Monoclinic HfThZr2N4S2 from first principles

This crystal was built from Th2N2S (P-3m1) by replacing 75% of the Th by Hf in an ordered pattern, then replacing 66.7% of the Hf by Zr in an ordered pattern.

We optimised the atoms and lattice with plane-wave r2SCAN in our DFT code, keeping the symmetry. We then ran the hybrid HSE06 (our DFT code) on the result. For comparison we relaxed it with PBEsol (our DFT code).

Computing times, on virtual CPUs of a shared Intel Xeon (Granite Rapids) server
Method | k-points | One run
r2SCAN (our DFT code) | 7×4×7 | 2.8 min on 2 CPUs
r2SCAN (VASP) | 7×4×7 | not given
PBEsol (our DFT code) | 7×4×7 | 2.6 min on 1 CPU
r2SCAN+rVV10 (our DFT code) | 7×4×7 | 6.1 min on 2 CPUs
HSE06 (our DFT code) | 4×3×4 | 6.4 min on 2 CPUs
One run is the wall time to compute the 10-atom cell from scratch, at fixed geometry with those k-points, plus any analysis of its bands, orbitals and charges, which differs between methods.

Spin-orbit coupling is left out of the properties listed below, though the crystal holds Th. The formation energy's elemental references include the S8 molecule.

The crystal is monoclinic (Cm). Its primitive cell in extended XYZ format, in Å:
10
Lattice="-3.7265 0 0 0 6.4359 -0.0172 1.8632 -3.2008 -6.5549" pbc="T T T"
N -1.863 -1.107 -2.321
N 0 2.185 -2.397
N 0 4.411 -4.106
N -1.863 0.966 -4.095
S 0 0.116 -0.082
S -1.863 3.13 -0.061
Hf 0 4.285 -1.989
Zr -1.863 1.09 -1.955
Zr -1.863 -1.062 -4.503
Th 0 2.145 -4.788

At 0 K, the machine-learned potential MACE-MPA-0+D3(BJ) finds no imaginary vibration in a supercell of 40 atoms.

Property | r2SCAN | HSE06 | PBEsol
Band gap (eV) | 1.35 | 1.88 | 1.00
Formation energy (eV/atom) | −2.010 | n/a | −1.845
Volume per atom (Å³) | 15.74 | n/a | 15.32
Harmonic-mean electron mass (m_e) | 0.505 | n/a | 0.492
Harmonic-mean hole mass (m_e) | 0.55 | n/a | 0.52

In r2SCAN the gap is indirect; the valence edge is mainly N p and S p.